Relaxed structures: Ta2NbGe4Si2

The outermost plane of Ge on both faces of a (001) film of Ta2NbGe4Si2 was replaced by C, Ti or V. The film has 18 atoms in its cell. They relaxed, at the in-plane lattice that an earlier step gave it.

A (001) film of Ta2NbGe4Si2, about 13 Å thick (on the ordered crystal's own axes), relaxed in PBEsol:
18
Lattice="4.8847 -0.0004 0 -2.4387 4.2324 0 0 0 24.0939" pbc="T T F"
Ge 0.01 1.462 6.333
Ge 2.436 2.77 6.333
Ta 2.442 0 6.619
Si 3.747 0.694 8.661
Nb 1.223 2.116 8.726
Si -1.301 3.538 8.661
Ge 1.214 0.665 10.907
Ta -1.219 2.116 10.903
Ge 1.232 3.567 10.907
Ta 2.442 0 13.191
Ge -0.03 1.384 13.187
Ge 2.476 2.848 13.187
Si 3.715 0.639 15.433
Nb 1.223 2.116 15.368
Si -1.269 3.593 15.433
Ta -1.219 2.116 17.475
Ge 1.262 0.739 17.761
Ge 1.184 3.493 17.761

A (001) film of Ta2NbGe4Si2, about 13 Å thick (on the ordered crystal's own axes), with C for the outermost Ge, relaxed in PBEsol:
18
Lattice="4.8847 -0.0004 0 -2.4387 4.2324 0 0 0 24.4367" pbc="T T F"
Ta 2.442 0 7.002
C -0.731 1.612 7.169
C 3.177 2.62 7.169
Nb 1.223 2.116 8.628
Si 3.833 0.666 8.921
Si -1.387 3.566 8.921
Ge 1.232 0.711 11.066
Ta -1.219 2.116 11.075
Ge 1.214 3.521 11.066
Ta 2.442 0 13.362
Ge 0.001 1.422 13.371
Ge 2.445 2.81 13.371
Si 3.782 0.578 15.516
Si -1.336 3.654 15.516
Nb 1.223 2.116 15.809
C 1.761 0.171 17.268
C 0.685 4.061 17.268
Ta -1.219 2.116 17.434

A (001) film of Ta2NbGe4Si2, about 13 Å thick (on the ordered crystal's own axes), with Ti for the outermost Ge, relaxed in PBEsol:
18
Lattice="4.8847 -0.0004 0 -2.4387 4.2324 0 0 0 24.4367" pbc="T T F"
Ti -0.029 1.386 6.451
Ti 2.475 2.846 6.451
Ta 2.442 0 6.763
Si 3.747 0.772 8.785
Si -1.301 3.46 8.785
Nb 1.223 2.116 8.869
Ge 1.206 0.663 11.065
Ta -1.219 2.116 11.068
Ge 1.24 3.569 11.065
Ta 2.442 0 13.369
Ge -0.028 1.376 13.372
Ge 2.474 2.856 13.372
Nb 1.223 2.116 15.568
Si 3.647 0.6 15.652
Si -1.201 3.632 15.652
Ta -1.219 2.116 17.673
Ti 1.215 0.667 17.986
Ti 1.231 3.565 17.986

A (001) film of Ta2NbGe4Si2, about 13 Å thick (on the ordered crystal's own axes), with V for the outermost Ge, spin-polarized, relaxed in PBEsol:
18
Lattice="4.8847 -0.0004 0 -2.4387 4.2324 0 0 0 24.4367" pbc="T T F"
V -0.003 1.411 6.594
V 2.449 2.821 6.594
Ta 2.442 0 6.758
Si 3.73 0.771 8.79
Si -1.284 3.461 8.79
Nb 1.223 2.116 8.857
Ge 1.206 0.665 11.071
Ta -1.219 2.116 11.06
Ge 1.24 3.567 11.071
Ta 2.442 0 13.377
Ge -0.026 1.377 13.366
Ge 2.472 2.855 13.366
Si 3.64 0.615 15.647
Nb 1.223 2.116 15.58
Si -1.194 3.617 15.647
Ta -1.219 2.116 17.679
V 1.224 0.702 17.842
V 1.222 3.53 17.842
